Crystal record: Hf2TiRuO8 (C2/m)

This crystal was derived from Hf2TiIrO8 (C2/m; itself made from IrO2 by substitution) by replacing Ir by Ru.

VASP relaxed the cell in r2SCAN, with PBE PAW potentials (O, Ti_sv, Ru_pv, Hf_pv), a 520 eV cutoff, Gaussian smearing of 0.1 eV. That geometry also served for the hybrid HSE06 (VASP). A copy was also relaxed with PBEsol (VASP).

Computing times, on virtual CPUs of a shared AMD EPYC server
Method | k-points | One run
r2SCAN (VASP) | 6×6×6 | 4 min on 8 CPUs
PBEsol (VASP) | 6×6×6 | 2.1 min on 6 CPUs
HSE06 (VASP) | 3×3×4 | 23 min on 16 CPUs
One run is the wall time to compute the 12-atom cell from scratch, at fixed geometry with those k-points, plus any analysis of its bands, orbitals and charges, which differs between methods.

The density of states is a broadened average over interpolated bands, and can be 20% or more from the value at the Fermi level itself. The spins were started parallel, and another order may lie lower.

data_Hf2TiRuO8
_symmetry_space_group_name_H-M 'C2/m'
_symmetry_Int_Tables_number 12
_cell_length_a 9.381
_cell_length_b 6.284
_cell_length_c 4.693
_cell_angle_alpha 90
_cell_angle_beta 90.65
_cell_angle_gamma 90
loop_
_atom_site_label
_atom_site_fract_x
_atom_site_fract_y
_atom_site_fract_z
O1 0.6507 0 0.2985
O2 0.4056 0.2427 0.1883
O3 0.1466 0 0.2975
Ti1 0 0.5 0
Hf1 0.25 0.25 0.5
Ru1 0 0 0

Property | r2SCAN | HSE06 | PBEsol
Band gap (eV) | 0.41 | 1.99 | 0.00
Formation energy (eV/atom) | −3.024 | n/a | −2.784
Spin moment per atom (μB) | 0.17 | 0.17 | 0.17
Volume per atom (Å³) | 11.53 | n/a | 11.43
Density of states within 0.4 eV of E_F (states/eV per atom) | n/a | n/a | 0.28

In r2SCAN the valence edge is mainly Ru d and O p; the conduction edge is mainly Ru d. PBEsol+DMFT in the program w2dynamics has no result, as its Monte Carlo chains stayed in different states.

At 0 K, the machine-learned potential PET-OMat-S finds it unstable, with imaginary vibration at the zone centre (down to 49i cm⁻¹).